Crystal record: RbKSe (P42/mmc)

This crystal was derived from RbKO (P42/mmc) by replacing O by Se.

Method
Structure relaxed by r2SCAN in the program VASP. Also run on that structure: G0W0@HSE06 (VASP).

Computing times, on virtual CPUs of a shared AMD EPYC server
Method | k-points | One run
r2SCAN (VASP) | 5×5×3 | 2.9 min on 1 CPU
MS-B86bl (VASP) | 5×5×3 | 3.1 min on 1 CPU
B3LYP (VASP) | 3×3×2 | 1.9 min on 4 CPUs
HSE06 (VASP) | 3×3×2 | 1.8 min on 4 CPUs
G0W0@HSE06 (VASP) | 2×2×1 | 5.3 min on 12 CPUs
evGW0@PBEsol (VASP) | 2×2×2 | 7.5 min on 12 CPUs
One run is the wall time to compute the 6-atom cell from scratch, at fixed geometry with those k-points, plus any analysis of its bands, orbitals and charges, which differs between methods.

The G0W0@HSE06 gap is rough, as its basis and k-mesh aren't fully converged. For the thermal conductivity, force constants were fitted to randomly displaced supercells, with k-meshes of their own, for the phonons' Boltzmann equation with three-phonon, four-phonon and isotope scattering. The crystal is perfect, ordered and at its 0 K volume, and conduction and scattering by electrons are left out. With r2SCAN or PBEsol, half of about 90 measured crystals came within a fifth and nine in ten within a factor of 2, not counting the softest and most anharmonic, for which no value is given. Heat that tunnels between modes is added, by Wigner's formula. Where no program gave Born charges under r2SCAN, PBEsol's were used, which in eleven tests changed a value by up to 4%. A random alloy can conduct several times less than an ordered one, and tens of times less if its masses differ widely. A learned potential lacks long-range dipole forces, and is typically 10 to 25% from DFT.

Structure
The crystal is tetragonal (P42/mmc). Its primitive cell in extended XYZ format, in Å:
6
Lattice="5.5773 0 0 0 5.5773 0 0 0 7.877" pbc="T T T"
Se 0 2.789 0
Se 2.789 0 3.938
K 2.789 2.789 1.969
K 2.789 2.789 5.908
Rb 0 0 1.969
Rb 0 0 5.908

Stability
At 0 K, r2SCAN finds no imaginary vibration at the zone centre.

Properties
Band gap (eV): r2SCAN gives 2.20, G0W0@HSE06 gives 3.64
Formation energy (eV/atom): r2SCAN gives −1.270
Volume per atom (Å³): r2SCAN gives 40.84
Mean lattice thermal conductivity at 300 K (W/(m K)): r2SCAN gives 1.41

In r2SCAN the gap is indirect; the valence edge is mainly Se p. The self-consistent evGW0@PBEsol in the program VASP gives a band gap of 3.52 eV. The machine-learned potential PET-OMAD-S+D3(BJ) disagrees on the volume per atom, giving 37.19 Å³. MS-B86bl in the program VASP disagrees on the volume per atom, giving 43.75 Å³.